Relaxed structures: Fe5Zn

Films of Fe5Zn with (010) faces were cut to different thicknesses. Each has the bulk's composition, and bare surfaces. Indices refer to the conventional cell of the ordered crystal (Cmmm). On the cubic axes of the simpler crystal in which Fe and Zn aren't told apart, (010) is of the type {110}. The in-plane lattice was held at the bulk's, and all atoms relaxed.

The (010) surface of Fe5Zn (Cmmm), 5.9 Å film, spin-polarized, relaxed in PBEsol (VASP):
6
Lattice="2.8787 0 0 0 3.9653 0 0 0 17.0736" pbc="T T F"
Fe 0 0 6.478
Fe 1.439 1.983 6.617
Zn 1.439 0 8.537
Fe 0 1.983 8.537
Fe 1.439 1.983 10.457
Fe 0 0 10.595

The (010) surface of Fe5Zn (Cmmm), 11.8 Å film, spin-polarized, relaxed in PBEsol (VASP):
12
Lattice="2.8787 0 0 0 3.9653 0 0 0 22.9979" pbc="T T F"
Fe 0 0 6.466
Fe 1.439 1.983 6.634
Zn 1.439 0 8.529
Fe 0 1.983 8.512
Fe 1.439 1.983 10.483
Fe 0 0 10.568
Fe 0 1.983 12.43
Fe 1.439 0 12.515
Fe 0 0 14.486
Zn 1.439 1.983 14.469
Fe 1.439 0 16.364
Fe 0 1.983 16.532

The (010) surface of Fe5Zn (Cmmm), 17.8 Å film, spin-polarized, relaxed in PBEsol (VASP):
18
Lattice="2.8787 0 0 0 3.9653 0 0 0 28.9222" pbc="T T F"
Fe 0 0 6.468
Fe 1.439 1.983 6.639
Zn 1.439 0 8.529
Fe 0 1.983 8.512
Fe 1.439 1.983 10.483
Fe 0 0 10.565
Fe 0 1.983 12.421
Fe 1.439 0 12.515
Fe 0 0 14.461
Zn 1.439 1.983 14.461
Fe 1.439 0 16.407
Fe 0 1.983 16.501
Fe 0 0 18.357
Fe 1.439 1.983 18.439
Zn 1.439 0 20.393
Fe 0 1.983 20.41
Fe 1.439 1.983 22.283
Fe 0 0 22.455
